Relaxed structures: Pd2In

Films of Pd2In with (110) faces were cut to different thicknesses. Each has the bulk's composition, and bare surfaces. Indices refer to the conventional cell of the ordered crystal (C2/m). On the tetragonal axes of the simpler crystal in which Pd and In aren't told apart, (110) is of the type {211}. The in-plane lattice was held at the bulk's, and all atoms relaxed.

Pd2In (C2/m), relaxed in r2SCAN+rVV10:
{"group": "C2/m", "cell": {"a": 8.62, "b": 4.114, "c": 5.642, "beta": 102.91}, "sites": [["In", "4i", 0.1538, 0.5, 0.3028], ["Pd", "2a", 0, 0, 0], ["Pd", "2c", 0, 0, 0.5], ["Pd", "4i", 0.1719, 0.5, 0.8159]]}

The (110) surface of Pd2In (C2/m), 3.7 Å film, relaxed in r2SCAN:
6
Lattice="5.672 0.0109 0 -0.9753 4.699 0 0 0 15.5505" pbc="T T F"
In 3.187 4.477 6.471
Pd 0.403 4.385 6.74
Pd 0.003 1.816 7.775
Pd 2.839 1.821 7.775
Pd 4.301 3.956 8.811
In 1.517 3.864 9.079

The (110) surface of Pd2In (C2/m), 3.7 Å film, relaxed in PBEsol:
6
Lattice="5.6303 0 0 -0.9771 4.6679 0 0 0 15.5505" pbc="T T F"
In 3.144 4.43 6.472
Pd 0.379 4.354 6.753
Pd 0 1.803 7.775
Pd 2.815 1.803 7.775
Pd 4.274 3.919 8.798
In 1.509 3.844 9.079

The (110) surface of Pd2In (C2/m), 7.4 Å film, relaxed in r2SCAN:
12
Lattice="5.672 0.0109 0 -0.9753 4.699 0 0 0 19.2359" pbc="T T F"
In 3.247 4.494 6.562
Pd 0.477 4.432 6.813
Pd -0.057 1.879 7.646
Pd 2.791 1.986 7.692
Pd 4.345 4.091 9.026
In 1.457 3.832 9.189
In 4.226 1.626 10.047
Pd 1.338 1.367 10.209
Pd 2.891 3.472 11.544
Pd 0.067 3.568 11.59
Pd 5.206 1.026 12.423
In 2.436 0.964 12.674

The (110) surface of Pd2In (C2/m), 7.4 Å film, relaxed in PBEsol:
12
Lattice="5.6303 0 0 -0.9771 4.6679 0 0 0 19.2359" pbc="T T F"
In 3.209 4.445 6.575
Pd 0.441 4.398 6.824
Pd -0.055 1.865 7.669
Pd 2.767 1.946 7.711
Pd 4.313 4.048 9.028
In 1.448 3.812 9.18
In 4.182 1.596 10.055
Pd 1.318 1.361 10.208
Pd 2.863 3.463 11.525
Pd 0.055 3.544 11.567
Pd 5.189 1.011 12.412
In 2.421 0.964 12.66

The (110) surface of Pd2In (C2/m), 11.1 Å film, relaxed in r2SCAN:
18
Lattice="5.672 0.0109 0 -0.9753 4.699 0 0 0 22.9213" pbc="T T F"
In 3.227 4.447 6.511
Pd 0.423 4.399 6.727
Pd -0.035 1.831 7.691
Pd 2.813 1.886 7.731
Pd 4.316 4.051 8.972
In 1.435 3.85 9.085
In 4.265 1.578 10.138
Pd 1.397 1.399 10.258
Pd 0.007 3.631 11.461
Pd 2.843 3.637 11.461
Pd 5.265 1.176 12.664
In 2.396 0.997 12.784
In 4.251 3.424 13.836
Pd 1.37 3.223 13.949
Pd 1.025 0.733 15.231
Pd 3.848 0.689 15.19
Pd -0.409 2.864 16.194
In 2.459 2.827 16.411

The (110) surface of Pd2In (C2/m), 11.1 Å film, relaxed in PBEsol:
18
Lattice="5.6303 0 0 -0.9771 4.6679 0 0 0 22.9213" pbc="T T F"
In 3.178 4.405 6.537
Pd 0.383 4.374 6.762
Pd -0.044 1.826 7.717
Pd 2.78 1.862 7.756
Pd 4.28 4.017 8.99
In 1.422 3.829 9.099
In 4.22 1.558 10.15
Pd 1.368 1.391 10.265
Pd 0 3.606 11.461
Pd 2.815 3.606 11.461
Pd 5.24 1.153 12.657
In 2.388 0.986 12.771
In 4.209 3.383 13.822
Pd 1.351 3.195 13.931
Pd 1.021 0.718 15.205
Pd 3.827 0.682 15.165
Pd -0.383 2.838 16.159
In 2.452 2.807 16.384

The (110) surface of Pd2In (C2/m), 14.7 Å film, relaxed in r2SCAN:
24
Lattice="5.672 0.0109 0 -0.9753 4.699 0 0 0 26.6067" pbc="T T F"
In 3.22 4.447 6.508
Pd 0.416 4.407 6.718
Pd -0.051 1.84 7.659
Pd 2.802 1.892 7.719
Pd 4.323 4.055 8.976
In 1.432 3.845 9.077
In 4.252 1.582 10.108
Pd 1.366 1.387 10.225
Pd 0.027 3.608 11.484
Pd 2.861 3.61 11.452
Pd 5.234 1.139 12.636
In 2.382 1.011 12.724
In 4.283 3.379 13.883
Pd 1.431 3.251 13.971
Pd 0.966 0.772 15.123
Pd 3.804 0.78 15.155
Pd -0.373 2.993 16.381
In 2.413 2.809 16.498
In 5.233 0.545 17.529
Pd 2.341 0.335 17.63
Pd 1.043 2.539 18.947
Pd 3.863 2.498 18.888
Pd -0.399 4.672 19.888
In 2.47 4.643 20.099

The (110) surface of Pd2In (C2/m), 14.7 Å film, relaxed in PBEsol:
24
Lattice="5.6303 0 0 -0.9771 4.6679 0 0 0 26.6067" pbc="T T F"
In 3.175 4.401 6.547
Pd 0.38 4.378 6.765
Pd -0.058 1.832 7.7
Pd 2.769 1.863 7.759
Pd 4.284 4.018 9.007
In 1.418 3.822 9.104
In 4.203 1.558 10.135
Pd 1.336 1.378 10.247
Pd 0.015 3.584 11.493
Pd 2.829 3.583 11.468
Pd 5.207 1.12 12.643
In 2.369 1.004 12.725
In 4.239 3.343 13.882
Pd 1.4 3.227 13.964
Pd 0.962 0.763 15.114
Pd 3.779 0.764 15.139
Pd -0.359 2.969 16.36
In 2.404 2.788 16.471
In 5.189 0.525 17.502
Pd 2.323 0.329 17.6
Pd 3.838 2.483 18.848
Pd 1.035 2.515 18.907
Pd -0.38 4.637 19.842
In 2.456 4.614 20.06

The (110) surface of Pd2In (C2/m), 14.7 Å film, relaxed in r2SCAN+rVV10:
24
Lattice="5.642 0.0099 0 -0.9709 4.6764 0 0 0 26.6067" pbc="T T F"
In 3.208 4.406 6.525
Pd 0.413 4.372 6.734
Pd -0.046 1.823 7.684
Pd 2.79 1.866 7.743
Pd 4.302 4.028 8.995
In 1.43 3.828 9.09
In 4.224 1.565 10.126
Pd 1.355 1.38 10.238
Pd 0.025 3.59 11.489
Pd 2.844 3.593 11.461
Pd 5.214 1.132 12.641
In 2.375 1.009 12.724
In 4.254 3.359 13.883
Pd 1.415 3.236 13.966
Pd 0.962 0.768 15.117
Pd 3.785 0.775 15.146
Pd -0.368 2.978 16.368
In 2.404 2.803 16.48
In 5.199 0.54 17.517
Pd 2.327 0.341 17.612
Pd 1.032 2.535 18.923
Pd 3.839 2.502 18.864
Pd -0.397 4.662 19.873
In 2.45 4.638 20.081
